Relaxed structures: NiSi2

Films of NiSi2 with (111) faces were cut to different thicknesses. Each has the bulk's composition, and bare surfaces. The in-plane lattice was held at the bulk's, and all atoms relaxed.

The (111) surface of NiSi2 (Fm-3m), 6.2 Å film, relaxed in PBEsol (VASP):
6
Lattice="3.8109 0 0 -1.9054 3.3003 0 0 0 17.6674" pbc="T T F"
Si 0 0 6.64
Ni 0 2.2 7.319
Si 1.905 1.1 8.019
Si 0 2.2 9.649
Ni 1.905 1.1 10.349
Si 0 0 11.027

The (111) surface of NiSi2 (Fm-3m), 12.4 Å film, relaxed in PBEsol (VASP):
12
Lattice="3.8109 0 0 -1.9054 3.3003 0 0 0 23.8905" pbc="T T F"
Si 0 0 6.613
Ni 0 2.2 7.311
Si 1.905 1.1 8.026
Si 0 2.2 9.605
Ni 1.905 1.1 10.384
Si 0 0 11.174
Si 1.905 1.1 12.717
Ni 0 0 13.506
Si 0 2.2 14.286
Si 0 0 15.864
Ni 0 2.2 16.58
Si 1.905 1.1 17.278
